Crystal record: Sc2YGaSiO8 (Cm)

This crystal was derived from Sc2Ga2SiO8 (C2/m; itself made from Ga4GeO8 by substitution) by replacing 50% of the Ga by Al in an ordered pattern, then replacing Al by Y.

We optimised the atoms and lattice with plane-wave PBEsol, keeping the symmetry. We then ran the hybrid PBE0 on the result. For comparison we relaxed it with the machine-learned potential MACE-MPA-0.

Computing times, on virtual CPUs of a shared Intel Xeon (Granite Rapids) server
Method | k-points | One run
PBEsol | 9×9×9 | 3.7 min on 4 CPUs
r2SCAN | 9×9×9 | 3.7 min on 2 CPUs
PBE0 | 5×5×5 | 4.3 min on 4 CPUs
MACE-MPA-0 | n/a | under 1 s on 1 CPU
One run is the wall time to compute the 13-atom cell from scratch, at fixed geometry with those k-points, plus any analysis of its bands, orbitals and charges, which differs between methods.

A machine-learned potential finds that this structure, once disturbed, distorts and gains at least 94 meV per atom.

data_Sc2YGaSiO8
_symmetry_space_group_name_H-M 'Cm'
_symmetry_Int_Tables_number 8
_cell_length_a 12.583
_cell_length_b 3.05
_cell_length_c 9.721
_cell_angle_alpha 90
_cell_angle_beta 125.83
_cell_angle_gamma 90
loop_
_atom_site_label
_atom_site_fract_x
_atom_site_fract_y
_atom_site_fract_z
O1 0.1134 0 0.7309
O2 0.8695 0 0.2734
O3 0.5966 0 0.9928
O4 0.4161 0 0.009
O5 0.3422 0 0.504
O6 0.1164 0 0.2231
O7 0.9111 0 0.7836
O8 0.6387 0 0.4726
Si1 0.0153 0 0.0056
Sc1 0.5224 0 0.7401
Sc2 0.4587 0 0.2511
Y1 0.2435 0 0.6616
Ga1 0.7562 0 0.3524

Property | PBEsol | PBE0 | MACE-MPA-0
Band gap (eV) | 3.27 | 5.80 | n/a
Formation energy (eV/atom) | −2.919 | n/a | −2.979
Volume per atom (Å³) | 11.63 | n/a | 12.16
Harmonic-mean electron mass (m_e) | 0.629 | n/a | n/a

In PBEsol the gap is indirect; the valence edge is mainly O p.

At 0 K, MACE-MPA-0 finds it unstable, with imaginary vibration at the zone centre (down to 222i cm⁻¹).